Relaxed structures: CaMg2Sb2

Biaxial strain was applied to CaMg2Sb2 in the (0001) plane. Positive strain is tensile. The atoms and the rest of the lattice relaxed, so that the only stress is the imposed one.

CaMg2Sb2 (P-3m1), +0.5% biaxial strain in the (0001) plane, relaxed in PBEsol (VASP):
{"group": "P-3m1", "cell": {"a": 4.667, "c": 7.435}, "sites": [["Ca", "1a", 0, 0, 0], ["Mg", "2d", "1/3", "2/3", 0.6326], ["Sb", "2d", "1/3", "2/3", 0.2412]]}

CaMg2Sb2 (P-3m1), +1% biaxial strain in the (0001) plane, other dimensions held, relaxed in PBEsol (VASP):
{"group": "P-3m1", "cell": {"a": 4.69, "c": 7.46}, "sites": [["Ca", "1a", 0, 0, 0], ["Mg", "2d", "1/3", "2/3", 0.6328], ["Sb", "2d", "1/3", "2/3", 0.2418]]}
